Relaxed structures: BiSbSe3

In a sheet of BiSbSe3, one Bi atom in 4 was replaced by Mg or Ti. All runs used one cell of 20 atoms, in which the atoms and the in-plane lattice relaxed.

Mg substituting for Bi in a sheet of BiSbSe3, 1 in 4, relaxed in PBEsol (GPAW):
20
Lattice="3.992 6.9865 0 -7.9839 0 0 0 0 19.9428" pbc="T T F"
Se -2.994 6.496 6.507
Se -5.093 2.859 6.64
Se -0.895 2.859 6.64
Se 0.998 6.357 6.679
Sb -4.986 0.607 8.045
Sb -1.002 0.607 8.045
Bi -2.994 4.033 8.063
Mg 0.998 4.057 8.161
Se -2.994 1.731 9.946
Se 0.998 1.838 9.902
Se -0.894 5.201 9.958
Se 2.89 5.201 9.958
Bi -5.006 2.94 11.824
Bi -0.982 2.94 11.824
Sb -2.994 6.398 11.796
Sb 0.998 6.362 11.846
Se -5.043 0.475 13.372
Se -0.945 0.475 13.372
Se -2.994 4.238 13.391
Se 0.998 4.191 13.458

Ti substituting for Bi in a sheet of BiSbSe3, 1 in 4, spin-polarized, relaxed in PBEsol (GPAW):
20
Lattice="4.0298 6.978 0 -8.0596 0 0 0 0 19.9428" pbc="T T F"
Se -3.022 6.483 6.534
Se -5.284 2.986 6.74
Se -0.761 2.986 6.74
Se 1.007 6.175 6.766
Sb -5.043 0.596 8.034
Sb -1.001 0.596 8.034
Bi -3.022 4.045 8.08
Ti 1.007 4.073 8.317
Se 1.007 1.902 9.807
Se -0.832 5.176 9.845
Se 2.847 5.176 9.845
Se -3.022 1.722 9.951
Bi -5.054 2.921 11.772
Bi -0.991 2.921 11.772
Sb 1.007 6.352 11.825
Sb -3.022 6.376 11.895
Se -5.078 0.483 13.347
Se -0.966 0.483 13.347
Se -3.022 4.17 13.373
Se 1.007 4.156 13.407
